Relaxed structures: Rb4GaVF12

A uniaxial stress strained Rb4GaVF12 along [0001]. Positive strain is tensile. Indices refer to the conventional cell of the ordered crystal (P-3m1). The atoms and the rest of the lattice relaxed, so that the only stress is the imposed one.

Rb4GaVF12 (P-3m1), -3% uniaxial strain along [0001], relaxed in PBEsol (doubtful):
{"group": "P-3m1", "cell": {"a": 5.934, "c": 9.88}, "sites": [["F", "6i", 0.143, 0.2859, 0.6026], ["F", "6i", 0.1531, 0.3062, 0.1098], ["Ga", "1a", 0, 0, 0], ["Rb", "2d", "1/3", "2/3", 0.3045], ["Rb", "2d", "1/3", "2/3", 0.8949], ["V", "1b", 0, 0, 0.5]]}

Rb4GaVF12 (P-3m1), -1.5% uniaxial strain along [0001], relaxed in PBEsol (doubtful):
{"group": "P-3m1", "cell": {"a": 5.923, "c": 10.033}, "sites": [["F", "6i", 0.143, 0.2861, 0.6013], ["F", "6i", 0.1532, 0.3064, 0.1084], ["Ga", "1a", 0, 0, 0], ["Rb", "2d", "1/3", "2/3", 0.3014], ["Rb", "2d", "1/3", "2/3", 0.8965], ["V", "1b", 0, 0, 0.5]]}

Rb4GaVF12 (P-3m1), +1.5% uniaxial strain along [0001], relaxed in PBEsol (doubtful):
{"group": "P-3m1", "cell": {"a": 5.904, "c": 10.338}, "sites": [["F", "6i", 0.1432, 0.2864, 0.5987], ["F", "6i", 0.1534, 0.3069, 0.1057], ["Ga", "1a", 0, 0, 0], ["Rb", "2d", "1/3", "2/3", 0.2954], ["Rb", "2d", "1/3", "2/3", 0.8999], ["V", "1b", 0, 0, 0.5]]}

Rb4GaVF12 (P-3m1), +3% uniaxial strain along [0001], relaxed in PBEsol (doubtful):
{"group": "P-3m1", "cell": {"a": 5.895, "c": 10.491}, "sites": [["F", "6i", 0.1433, 0.2866, 0.5975], ["F", "6i", 0.1535, 0.3069, 0.1045], ["Ga", "1a", 0, 0, 0], ["Rb", "2d", "1/3", "2/3", 0.2926], ["Rb", "2d", "1/3", "2/3", 0.9017], ["V", "1b", 0, 0, 0.5]]}

Rb4GaVF12 (P-3m1), +3% uniaxial strain along [0001], other dimensions held, relaxed in PBEsol (doubtful):
{"group": "P-3m1", "cell": {"a": 5.913, "c": 10.491}, "sites": [["F", "6i", 0.1428, 0.2856, 0.5975], ["F", "6i", 0.1532, 0.3064, 0.1043], ["Ga", "1a", 0, 0, 0], ["Rb", "2d", "1/3", "2/3", 0.2921], ["Rb", "2d", "1/3", "2/3", 0.9021], ["V", "1b", 0, 0, 0.5]]}
